Relaxed structures: GaB3N2P2

In GaB3N2P2, every Ga atom was replaced by Al or In. Each began in the structure of GaB3N2P2, and the atoms and the lattice relaxed within its symmetry.

InB3N2P2 (P21/m), relaxed in PBE+D3(BJ) (Quantum ESPRESSO):
{"group": "P2_1/m", "cell": {"a": 5.555, "b": 3.05, "c": 12.841, "beta": 96.76}, "sites": [["B", "2e", 0.1551, 0.25, 0.1152], ["B", "2e", 0.2125, 0.25, 0.3667], ["B", "2e", 0.2881, 0.25, 0.6332], ["In", "2e", 0.3404, 0.25, 0.8996], ["N", "2e", 0.0396, 0.75, 0.1217], ["N", "2e", 0.3996, 0.25, 0.0914], ["P", "2e", 0.1168, 0.75, 0.6359], ["P", "2e", 0.3839, 0.75, 0.3673]]}

InB3N2P2 (P21/m), held on the lattice of GaB3N2P2, relaxed in PBE+D3(BJ) (Quantum ESPRESSO):
{"group": "P2_1/m", "cell": {"a": 5.309, "b": 3.025, "c": 13.132, "beta": 90.88}, "sites": [["B", "2e", 0.2465, 0.25, 0.1196], ["B", "2e", 0.2466, 0.25, 0.3664], ["B", "2e", 0.2533, 0.25, 0.6288], ["In", "2e", 0.2539, 0.25, 0.8944], ["N", "2e", 0.1273, 0.75, 0.113], ["N", "2e", 0.4939, 0.75, 0.8745], ["P", "2e", 0.0864, 0.75, 0.6437], ["P", "2e", 0.4146, 0.75, 0.3788]]}
